Relaxed structures: Ba3YFe2O9

One point defect at a time was put into Ba3YFe2O9: Ba vacancy (site 1 of 2); Ba vacancy (site 2 of 2); Ba interstitial. The perfect cell has 30 atoms. Its lattice was held, and the atoms relaxed.

Ba3YFe2O9 (P-3m1), spin-polarized, relaxed in r2SCAN:
{"group": "P-3m1", "cell": {"a": 5.715, "c": 7.051}, "sites": [["Ba", "1a", 0, 0, 0], ["Ba", "2d", "1/3", "2/3", 0.3175], ["Fe", "2d", "1/3", "2/3", 0.836], ["O", "3e", 0, 0.5, 0], ["O", "6i", 0.1793, 0.3586, 0.6867], ["Y", "1b", 0, 0, 0.5]]}

Ba3YFe2O9 (P-3m1), spin-polarized, relaxed in PBEsol (doubtful):
{"group": "P-3m1", "cell": {"a": 5.624, "c": 6.972}, "sites": [["Ba", "1a", 0, 0, 0], ["Ba", "2d", "1/3", "2/3", 0.3165], ["Fe", "2d", "1/3", "2/3", 0.8391], ["O", "3e", 0, 0.5, 0], ["O", "6i", 0.1806, 0.3611, 0.688], ["Y", "1b", 0, 0, 0.5]]}

A neutral Ba vacancy (site 1 of 2) in Ba3YFe2O9 (P-3m1), 30-atom cell, spin-polarized, relaxed in r2SCAN:
{"group": "P-3m1", "cell": {"a": 5.715, "c": 14.103}, "sites": [["Ba", "1b", 0, 0, 0.5], ["Ba", "2d", "1/3", "2/3", 0.1509], ["Ba", "2d", "1/3", "2/3", 0.6583], ["Fe", "2d", "1/3", "2/3", 0.4148], ["Fe", "2d", "1/3", "2/3", 0.9179], ["O", "3e", 0, 0.5, 0], ["O", "3f", 0, 0.5, 0.5], ["O", "6i", 0.1789, 0.3578, 0.3417], ["O", "6i", 0.1856, 0.3712, 0.8441], ["Y", "2c", 0, 0, 0.2403]]}

A neutral Ba vacancy (site 1 of 2) in Ba3YFe2O9 (P-3m1), 30-atom cell, spin-polarized, relaxed in PBEsol:
{"group": "P-3m1", "cell": {"a": 5.624, "c": 13.945}, "sites": [["Ba", "1b", 0, 0, 0.5], ["Ba", "2d", "1/3", "2/3", 0.1494], ["Ba", "2d", "1/3", "2/3", 0.6606], ["Fe", "2d", "1/3", "2/3", 0.4162], ["Fe", "2d", "1/3", "2/3", 0.92], ["O", "3e", 0, 0.5, 0], ["O", "3f", 0, 0.5, 0.5], ["O", "6i", 0.18, 0.36, 0.3437], ["O", "6i", 0.1851, 0.3701, 0.8431], ["Y", "2c", 0, 0, 0.2387]]}

A neutral Ba vacancy (site 2 of 2) in Ba3YFe2O9 (P-3m1), 30-atom cell, spin-polarized, relaxed in r2SCAN:
29
Lattice="5.7151 0 0 -2.8575 4.9494 0 0 0 14.1026" pbc="T T T"
Ba 0 0 0.016
Fe 2.858 1.65 1.277
O 1.574 0.908 2.178
O 4.142 0.908 2.178
O 2.858 3.132 2.178
Y 0 0 3.42
Ba 2.858 1.65 4.787
O 0 1.769 4.91
O -1.326 4.065 4.91
O 1.326 4.065 4.91
Fe 0 3.3 5.835
Ba 0 0 7.077
O 2.858 0.019 7.063
O 1.445 2.465 7.063
O 4.27 2.465 7.063
Fe 2.858 1.65 8.208
O 1.556 0.898 9.237
O 4.159 0.898 9.237
O 2.858 3.153 9.237
Ba 0 3.3 9.332
Y 0 0 10.657
Ba 2.858 1.65 11.888
O 0 1.788 11.886
O -1.309 4.055 11.886
O 1.309 4.055 11.886
Fe 0 3.3 13.071
O -1.411 2.485 14.007
O 1.411 2.485 14.007
O 0 4.929 14.007

A neutral Ba vacancy (site 2 of 2) in Ba3YFe2O9 (P-3m1), 30-atom cell, spin-polarized, relaxed in PBEsol:
29
Lattice="5.6239 0 0 -2.812 4.8705 0 0 0 13.9446" pbc="T T T"
Ba 0 0 0.025
Fe 2.812 1.623 1.231
O 1.539 0.889 2.148
O 4.085 0.889 2.148
O 2.812 3.093 2.148
Y 0 0 3.388
Ba 2.812 1.623 4.704
O 0 1.733 4.856
O -1.311 4.004 4.856
O 1.311 4.004 4.856
Fe 0 3.247 5.787
Ba 0 0 6.995
O 2.812 0.014 6.983
O 1.419 2.428 6.983
O 4.205 2.428 6.983
Fe 2.812 1.623 8.1
O 1.525 0.88 9.136
O 4.099 0.88 9.136
O 2.812 3.11 9.136
Ba 0 3.247 9.228
Y 0 0 10.525
Ba 2.812 1.623 11.749
O 0 1.761 11.764
O -1.287 3.99 11.764
O 1.287 3.99 11.764
Fe 0 3.247 12.928
O -1.405 2.436 13.862
O 1.405 2.436 13.862
O 0 4.869 13.862

A neutral Ba interstitial in Ba3YFe2O9 (P-3m1), 30-atom cell, spin-polarized, relaxed in r2SCAN:
{"group": "C2/m", "cell": {"a": 9.899, "b": 5.715, "c": 14.103, "beta": 90.0}, "sites": [["Ba", "2d", 0, 0.5, 0.5], ["Ba", "4i", 0.0187, 0, 0.7635], ["Ba", "4i", 0.1626, 0.5, 0.0815], ["Ba", "4i", 0.2216, 0.5, 0.63], ["Fe", "4i", 0.1609, 0.5, 0.3142], ["Fe", "4i", 0.1699, 0.5, 0.8443], ["O", "4i", 0.0262, 0.5, 0.7674], ["O", "4i", 0.1758, 0, 0.0885], ["O", "4i", 0.1997, 0, 0.5768], ["O", "8j", 0.0672, 0.2411, 0.3799], ["O", "8j", 0.0966, 0.2709, 0.9168], ["O", "8j", 0.242, 0.2589, 0.2335], ["Y", "2a", 0, 0, 0], ["Y", "2c", 0, 0, 0.5]]}

A neutral Ba interstitial in Ba3YFe2O9 (P-3m1), 30-atom cell, spin-polarized, relaxed in PBEsol (doubtful):
{"group": "C2/m", "cell": {"a": 9.741, "b": 5.624, "c": 13.945, "beta": 90.0}, "sites": [["Ba", "2d", 0, 0.5, 0.5], ["Ba", "4i", 0.0188, 0, 0.7628], ["Ba", "4i", 0.1632, 0.5, 0.0816], ["Ba", "4i", 0.2165, 0.5, 0.6336], ["Fe", "4i", 0.1557, 0.5, 0.3119], ["Fe", "4i", 0.1686, 0.5, 0.8422], ["O", "4i", 0.0078, 0.5, 0.7614], ["O", "4i", 0.1789, 0, 0.0874], ["O", "4i", 0.198, 0, 0.5886], ["O", "8j", 0.0743, 0.2419, 0.3813], ["O", "8j", 0.0929, 0.273, 0.914], ["O", "8j", 0.242, 0.2645, 0.2341], ["Y", "2a", 0, 0, 0], ["Y", "2c", 0, 0, 0.5]]}
